Relaxed structures: Ce2AsCl2I

A uniaxial stress strained Ce2AsCl2I along [001]. Positive strain is tensile. The atoms and the rest of the lattice relaxed, so that the only stress is the imposed one.

Ce2AsCl2I (P4mm), +1% uniaxial strain along [001], spin-polarized, relaxed in PBEsol (GPAW):
{"group": "P4mm", "cell": {"a": 4.333, "c": 7.971}, "sites": [["As", "1b", 0.5, 0.5, 0.6332], ["Ce", "1a", 0, 0, 0.7493], ["Ce", "1b", 0.5, 0.5, 0.2483], ["Cl", "2c", 0, 0.5, 0.0044], ["I", "1a", 0, 0, 0.3603]]}

Ce2AsCl2I (P4mm), +2% uniaxial strain along [001], spin-polarized, relaxed in PBEsol (GPAW):
{"group": "P4mm", "cell": {"a": 4.321, "c": 8.05}, "sites": [["As", "1b", 0.5, 0.5, 0.6332], ["Ce", "1a", 0, 0, 0.7491], ["Ce", "1b", 0.5, 0.5, 0.2466], ["Cl", "2c", 0, 0.5, 0.0047], ["I", "1a", 0, 0, 0.3618]]}

Ce2AsCl2I (P4mm), +3% uniaxial strain along [001], spin-polarized, relaxed in PBEsol (GPAW):
{"group": "P4mm", "cell": {"a": 4.31, "c": 8.129}, "sites": [["As", "1b", 0.5, 0.5, 0.6335], ["Ce", "1a", 0, 0, 0.7488], ["Ce", "1b", 0.5, 0.5, 0.2447], ["Cl", "2c", 0, 0.5, 0.0049], ["I", "1a", 0, 0, 0.3631]]}

Ce2AsCl2I (P4mm), +3% uniaxial strain along [001], other dimensions held, spin-polarized, relaxed in PBEsol (GPAW):
{"group": "P4mm", "cell": {"a": 4.345, "c": 8.129}, "sites": [["As", "1b", 0.5, 0.5, 0.6329], ["Ce", "1a", 0, 0, 0.7489], ["Ce", "1b", 0.5, 0.5, 0.245], ["Cl", "2c", 0, 0.5, 0.0055], ["I", "1a", 0, 0, 0.3623]]}
